Relaxed structures: InAl5As6

In InAl5As6, every As atom was replaced by P or Sb. Each began in the structure of InAl5As6, and the atoms and the lattice relaxed within its symmetry.

InAl5P6 (Pmm2), relaxed in r2SCAN:
{"group": "Pmm2", "cell": {"a": 3.92, "b": 11.778, "c": 5.541}, "sites": [["Al", "1d", 0.5, 0.5, 0.502], ["Al", "2g", 0, 0.3378, 0.001], ["Al", "2h", 0.5, 0.1731, 0.4992], ["In", "1a", 0, 0, 0.9999], ["P", "1b", 0, 0.5, 0.2551], ["P", "1c", 0.5, 0, 0.7155], ["P", "2g", 0, 0.178, 0.2584], ["P", "2h", 0.5, 0.3359, 0.7551]]}

InAl5Sb6 (Pmm2), relaxed in PBEsol:
{"group": "Pmm2", "cell": {"a": 4.398, "b": 13.2, "c": 6.2}, "sites": [["Al", "1d", 0.5, 0.5, 0.5015], ["Al", "2g", 0, 0.3369, 0.0004], ["Al", "2h", 0.5, 0.1717, 0.4993], ["In", "1a", 0, 0, 0], ["Sb", "1b", 0, 0.5, 0.2543], ["Sb", "1c", 0.5, 0, 0.7243], ["Sb", "2g", 0, 0.1753, 0.2561], ["Sb", "2h", 0.5, 0.3354, 0.7541]]}

InAl5P6 (Pmm2), held on the lattice of InAl5As6, relaxed in PBEsol:
{"group": "Pmm2", "cell": {"a": 4.06, "b": 12.189, "c": 5.729}, "sites": [["Al", "1d", 0.5, 0.5, 0.5025], ["Al", "2g", 0, 0.3374, 0.002], ["Al", "2h", 0.5, 0.1728, 0.4988], ["In", "1a", 0, 0, 0.9975], ["P", "1b", 0, 0.5, 0.2547], ["P", "1c", 0.5, 0, 0.7179], ["P", "2g", 0, 0.1772, 0.258], ["P", "2h", 0.5, 0.3357, 0.7549]]}
